Crystal record: Tm2Pt7Ni2Ge3 (C2/c)

The starting structure is that of Dy2Pt9Ge3 (C2/c), with Dy replaced by Tm, and the Pt on one of its sites replaced by Ni.

VASP relaxed the atoms and the lattice in PBE, with PBE PAW potentials (Ni_pv, Ge_d, Tm_3, Pt), a 520 eV cutoff, Gaussian smearing of 0.1 eV and 4×4×3 k-points along the computed cell's own vectors. The spins are collinear and spin–orbit coupling is left out, so no moment has an orbital part. An atom's moment is the part within a sphere round it, so the atoms' moments needn't add up to the cell's.

Computing times, on virtual CPUs of a shared Intel Xeon server
Method | k-points | Work | Runs | Total CPU time
PBE (VASP) | 4×4×3 | 1 cell of 28 atoms, relaxed | 4 | 9.7 h
A total includes any relaxation, mostly from another method's geometry, and further runs for band edges, spin states, other properties or references, whose cells and meshes can differ.

The 4f electrons of Tm are frozen in the core, as in Tm³⁺, so no computed moment includes theirs. By Hund's rules the free ion has 7 μB, from spin and orbit together, and a crystal's field can lower that. The PBE formation energy is against the pure elements, each relaxed by the same method, and has no fitted corrections. In a test on known compounds, such values lay typically 0.05 eV per atom from measured enthalpies, and over 0.18 in one case of ten. It doesn't show whether the crystal is stable against other compounds.

Net spin moment of the 28-atom cell, without the 4f electrons of Tm: PBE gives 0.00 μB
Formation energy: PBE gives −0.708 eV/atom
Volume: PBE gives 16.22 Å³ per atom

In PBE the state given has no atom with a moment of 0.1 μB or more, and no gap or one of under 0.1 eV. Its spins started with sizes of 1.5 μB on Ni. The crystal was first relaxed from a start with parallel spins, and two other patterns of signs were then tried at that geometry. Both ended with much the same moments as the first. An order that wasn't tried may lie lower. The relaxation kept the symmetry of the atoms and their starting spins. Any distortions of under 0.02 Å were then averaged out.

The crystal is monoclinic, C2/c (No. 15), with a = 13.234 Å, b = 7.692 Å, c = 10.006 Å, β = 116.9°. These and the sites are of the conventional cell, and the computed one has 28 atoms.

Element | Site | Position | Spin moment in PBE, without the 4f electrons of Tm (μB)
Ni | 8f | 0.4392, 0.0914, 0.0773 | 0.00
Ge | 8f | 0.0800, 0.2940, 0.4945 | 0.00
Ge | 4c | 1/4, 1/4, 0 | 0.00
Tm | 8f | 0.1699, 0.4184, 0.2500 | 0.00
Pt | 8f | 0.1081, 0.0949, 0.0697 | 0.00
Pt | 8f | 0.2260, 0.0817, 0.4252 | 0.00
Pt | 8f | 0.3979, 0.3055, 0.2602 | 0.00
Pt | 4e | 0, 0.1423, 1/4 | 0.00